Relaxed structures: Sn2SSe3

Sheets with different numbers of (0001) layers were taken from layered Sn2SSe3, stacked as in the bulk. Each sheet stands free in vacuum, and its atoms and in-plane lattice relaxed.

Sn2SSe3 (P-3m1), relaxed in PBE+D3(BJ) (GPAW):
{"group": "P-3m1", "cell": {"a": 7.581, "c": 5.961}, "sites": [["S", "2d", "1/3", "2/3", 0.759], ["Se", "6i", 0.1667, 0.3333, 0.2694], ["Sn", "1a", 0, 0, 0], ["Sn", "3e", 0, 0.5, 0]]}

A sheet of Sn2SSe3 (P-3m1), 1 layer, relaxed in PBE+D3(BJ) (GPAW):
12
Lattice="7.5605 0 0 -3.7803 6.5476 0 0 0 16.2115" pbc="T T F"
Se 1.884 1.088 6.492
Se 5.676 1.088 6.492
Se 3.78 4.372 6.492
S 0 4.365 6.671
Sn 0 0 8.106
Sn 3.78 0 8.106
Sn -1.89 3.274 8.106
Sn 1.89 3.274 8.106
S 3.78 2.183 9.54
Se 0 2.176 9.719
Se -1.896 5.46 9.719
Se 1.896 5.46 9.719

A sheet of Sn2SSe3 (P-3m1), 2 layers, relaxed in PBE+D3(BJ) (GPAW):
24
Lattice="7.5733 0 0 -3.7866 6.5587 0 0 0 22.1729" pbc="T T F"
Se 1.882 1.087 6.491
Se 5.691 1.087 6.491
Se 3.787 4.385 6.491
S 0 4.372 6.66
Sn 0 0 8.116
Sn 3.787 0 8.093
Sn -1.893 3.279 8.093
Sn 1.893 3.279 8.093
S 3.787 2.186 9.529
Se 0 2.192 9.709
Se -1.888 5.463 9.709
Se 1.888 5.463 9.709
Se 1.898 1.096 12.464
Se 5.675 1.096 12.464
Se 3.787 4.367 12.464
S 0 4.372 12.644
Sn 0 0 14.057
Sn 3.787 0 14.08
Sn -1.893 3.279 14.08
Sn 1.893 3.279 14.08
S 3.787 2.186 15.513
Se 0 2.173 15.682
Se -1.905 5.472 15.682
Se 1.905 5.472 15.682
